Orthorhombic Sn4Mg4Te3Se5 from first principles

This crystal was built from SnZnSe2 (Pmn21; itself made from InS by substitution) by replacing 37.5% of the Se by Te in an ordered pattern, then rearranging the Te and Se atoms into a pattern of space group Cmm2, then replacing Zn by Mg.

Method
The geometry is from r2SCAN+rVV10 (VASP, 450 eV cutoff) under symmetry constraints. Single-point runs followed with the hybrid HSE06 (VASP). Values from rev-vdW-DF2 (VASP) follow a separate relaxation.

Computing times, on virtual CPUs of a shared AMD EPYC server
Method | k-points | One run
r2SCAN+rVV10 (VASP) | 5×5×3 | 7.6 min on 16 CPUs
rev-vdW-DF2 (VASP) | 5×5×3 | 3.4 min on 8 CPUs
HSE06 (VASP) | 3×3×2 | 11 min on 16 CPUs
One run is the wall time to compute the 16-atom cell from scratch, at fixed geometry with those k-points, plus any analysis of its bands, orbitals and charges, which differs between methods.

Spin-orbit coupling is left out of the properties listed below, though the crystal holds Te.

Structure
{"space_group": "Cmm2 (No. 35)", "abc_angstrom": [8.928, 9.114, 12.153], "angles": [90, 90, 90], "sites": [["Mg", "4e", 0, 0.253, 0.4971], ["Mg", "4d", 0.2527, 0, 0.4898], ["Te", "4e", 0, 0.2594, 0.8929], ["Te", "2a", 0, 0, 0.6268], ["Se", "2b", 0, 0.5, 0.6008], ["Se", "4d", 0.2285, 0, 0.1192], ["Se", "4c", 0.25, 0.25, 0.3872], ["Sn", "4e", 0, 0.216, 0.1297], ["Sn", "4d", 0.2535, 0, 0.8975]]}

Properties
Band gap (eV): r2SCAN+rVV10 gives 0.84, HSE06 gives 1.11, rev-vdW-DF2 gives 0.53
Formation energy (eV/atom): r2SCAN+rVV10 gives −0.734, rev-vdW-DF2 gives −0.664
Volume per atom (Å³): r2SCAN+rVV10 gives 30.90, rev-vdW-DF2 gives 30.79
Harmonic-mean electron mass (m_e): r2SCAN+rVV10 gives 0.309, rev-vdW-DF2 gives 0.298
Harmonic-mean hole mass (m_e): r2SCAN+rVV10 gives 0.25, rev-vdW-DF2 gives 0.22

In r2SCAN+rVV10 the gap is indirect; the valence edge is mainly Te p and Sn s.